Relaxed structures: CsVI3

In CsVI3, the spins of the V atoms were started parallel, alternating in sign from one plane of V to the next, or absent. The atoms, the lattice and the sizes of the moments relaxed in each state.

CsVI3 (P63/mmc), spins ferromagnetic, relaxed in r2SCAN:
{"group": "P6_3/mmc", "cell": {"a": 8.216, "c": 6.943}, "sites": [["Cs", "2c", "1/3", "2/3", 0.25], ["I", "6h", 0.1604, 0.3208, 0.75], ["V", "2a", 0, 0, 0]]}

CsVI3 (P63/mmc), spins ferromagnetic, relaxed in PBEsol:
{"group": "P6_3/mmc", "cell": {"a": 7.986, "c": 6.78}, "sites": [["Cs", "2c", "1/3", "2/3", 0.25], ["I", "6h", 0.1611, 0.3222, 0.75], ["V", "2a", 0, 0, 0]]}

CsVI3 (P63/mmc), spins alternating (0001) planes, relaxed in r2SCAN:
{"group": "P6_3/mmc", "cell": {"a": 8.24, "c": 6.815}, "sites": [["Cs", "2c", "1/3", "2/3", 0.25], ["I", "6h", 0.1609, 0.3218, 0.75], ["V", "2a", 0, 0, 0]]}

CsVI3 (P63/mmc), spins alternating (0001) planes, relaxed in PBEsol:
{"group": "P6_3/mmc", "cell": {"a": 8.039, "c": 6.542}, "sites": [["Cs", "2c", "1/3", "2/3", 0.25], ["I", "6h", 0.162, 0.3239, 0.75], ["V", "2a", 0, 0, 0]]}

CsVI3 (started in P63/mmc), spins alternating (10-10) planes, relaxed in r2SCAN:
{"group": "Cmcm", "cell": {"a": 8.218, "b": 14.226, "c": 6.945}, "sites": [["Cs", "4c", 0, 0.3333, 0.75], ["I", "4c", 0, 0.1604, 0.25], ["I", "8g", 0.2405, 0.0802, 0.75], ["V", "4a", 0, 0, 0]]}

CsVI3 (started in P63/mmc), spins alternating (10-10) planes, relaxed in PBEsol:
{"group": "Cmcm", "cell": {"a": 7.987, "b": 13.825, "c": 6.778}, "sites": [["Cs", "4c", 0, 0.3334, 0.75], ["I", "4c", 0, 0.1612, 0.25], ["I", "8g", 0.2416, 0.0806, 0.75], ["V", "4a", 0, 0, 0]]}

CsVI3 (P63/mmc), no spin, relaxed in r2SCAN:
{"group": "P6_3/mmc", "cell": {"a": 8.063, "c": 6.804}, "sites": [["Cs", "2c", "1/3", "2/3", 0.25], ["I", "6h", 0.1572, 0.3144, 0.75], ["V", "2a", 0, 0, 0]]}

CsVI3 (P63/mmc), no spin, relaxed in PBEsol:
{"group": "P6_3/mmc", "cell": {"a": 7.852, "c": 6.584}, "sites": [["Cs", "2c", "1/3", "2/3", 0.25], ["I", "6h", 0.1598, 0.3195, 0.75], ["V", "2a", 0, 0, 0]]}
